Relaxed structures: CoSi2

In CoSi2, one Co atom in 8 was replaced by Mn, Cu or Ag. All runs used one cell of 24 atoms, in which the atoms and the lattice relaxed.

CoSi2 (Fm-3m), relaxed in PBE (GPAW):
{"group": "Fm-3m", "cell": {"a": 5.372}, "sites": [["Co", "4a", 0, 0, 0], ["Si", "8c", 0.25, 0.25, 0.25]]}

Mn substituting for Co in CoSi2 (Fm-3m), 1 in 8, spin-polarized, relaxed in PBE (GPAW):
{"group": "Fm-3m", "cell": {"a": 10.781}, "sites": [["Co", "4b", 0, 0, 0.5], ["Co", "24d", 0, 0.25, 0.25], ["Mn", "4a", 0, 0, 0], ["Si", "32f", 0.1248, 0.1248, 0.3752], ["Si", "32f", 0.1264, 0.1264, 0.1264]]}

Cu substituting for Co in CoSi2 (Fm-3m), 1 in 8, relaxed in PBE (GPAW):
{"group": "Fm-3m", "cell": {"a": 10.787}, "sites": [["Co", "4b", 0, 0, 0.5], ["Co", "24d", 0, 0.25, 0.25], ["Cu", "4a", 0, 0, 0], ["Si", "32f", 0.1242, 0.1242, 0.3758], ["Si", "32f", 0.129, 0.129, 0.129]]}

Ag substituting for Co in CoSi2 (Fm-3m), 1 in 8, relaxed in PBE (GPAW):
{"group": "Fm-3m", "cell": {"a": 10.881}, "sites": [["Ag", "4a", 0, 0, 0], ["Co", "4b", 0, 0, 0.5], ["Co", "24d", 0, 0.25, 0.25], ["Si", "32f", 0.1234, 0.1234, 0.3766], ["Si", "32f", 0.1343, 0.1343, 0.1343]]}
